Relaxed structures: La3Pt4Ge2

Films of La3Pt4Ge2 were cut with (001) or (110) faces. Each has the bulk's composition, and bare surfaces. Indices refer to the conventional cell of the ordered crystal (C2/m). The in-plane lattice was held at the bulk's, and all atoms relaxed.

The (001) surface of La3Pt4Ge2 (C2/m), 16.5 Å film, relaxed in r2SCAN:
18
Lattice="4.3351 0 0 -2.1675 5.6588 0 0 0 27.6196" pbc="T T F"
Pt 0 2.404 6.803
Ge 2.168 3.429 6.903
La 2.168 0.182 7.037
Pt 2.168 4.937 8.922
La 0 2.711 9.664
Pt 2.168 0.372 10.165
Ge 2.168 2.034 12.01
La 2.168 5.265 12.382
Pt 0 2.861 12.831
Pt 0 4.73 14.788
La 2.168 2.325 15.237
Ge 2.168 5.556 15.609
Pt 0 1.559 17.454
La 0 4.88 17.956
Pt 2.168 2.654 18.697
La 0 1.75 20.583
Ge 2.168 4.161 20.717
Pt 0 5.186 20.816

The (001) surface of La3Pt4Ge2 (C2/m), 16.5 Å film, relaxed in PBEsol:
18
Lattice="4.3221 0 0 -2.1611 5.5655 0 0 0 27.6196" pbc="T T F"
Pt 0 2.135 6.952
Ge 2.161 3.184 7.05
La 0 5.549 7.115
Pt 2.161 4.752 8.996
La 0 2.541 9.775
Pt 2.161 0.264 10.225
Ge 2.161 1.851 12.12
La 2.161 5.068 12.363
Pt 0 2.73 12.902
Pt 0 4.735 14.718
La 2.161 2.397 15.256
Ge 0 0.048 15.5
Pt 0 1.636 17.394
La 0 4.924 17.845
Pt 2.161 2.713 18.624
La 0 1.916 20.504
Ge 2.161 4.281 20.57
Pt 0 5.33 20.667

The (110) surface of La3Pt4Ge2 (C2/m), 8.0 Å film, relaxed in r2SCAN:
18
Lattice="8.7006 0.1001 0 -1.5545 5.8574 0 0 0 20.0879" pbc="T T F"
Ge 4.559 4.973 6.551
La 1.642 5.741 6.884
Pt 6.922 4.99 7.126
Pt 3.493 2.923 7.647
La -0.397 1.812 8.007
Pt 5.527 1.045 8.303
Pt -0.012 4.741 9.091
Ge 2.062 3.501 9.486
La 5.392 4.268 9.56
La 3.365 0.809 10.527
Ge 6.695 1.576 10.601
Pt 0.068 0.235 10.997
Pt 3.23 4.031 11.785
La 0.453 3.164 12.081
Pt 5.264 2.153 12.441
Pt 1.835 0.086 12.962
La 5.56 5.193 13.204
Ge 4.198 0.103 13.537

The (110) surface of La3Pt4Ge2 (C2/m), 8.0 Å film, relaxed in PBEsol:
18
Lattice="8.6215 -0.0053 0 -1.61 5.7492 0 0 0 20.0879" pbc="T T F"
Ge 4.442 4.802 6.573
La 1.507 5.552 6.931
Pt 6.808 4.77 7.155
Pt 3.374 2.763 7.657
La -0.382 1.775 7.994
Pt 5.443 0.968 8.28
Pt -0.094 4.568 9.149
Ge 2.018 3.406 9.54
La 5.285 4.11 9.558
La 3.334 0.753 10.53
Ge 6.601 1.457 10.548
Pt 0.091 0.3 10.939
Pt 3.176 3.895 11.808
La 0.379 3.093 12.094
Pt 5.245 2.1 12.431
Pt 1.811 0.093 12.933
La 5.502 5.06 13.157
Ge 4.176 0.061 13.515
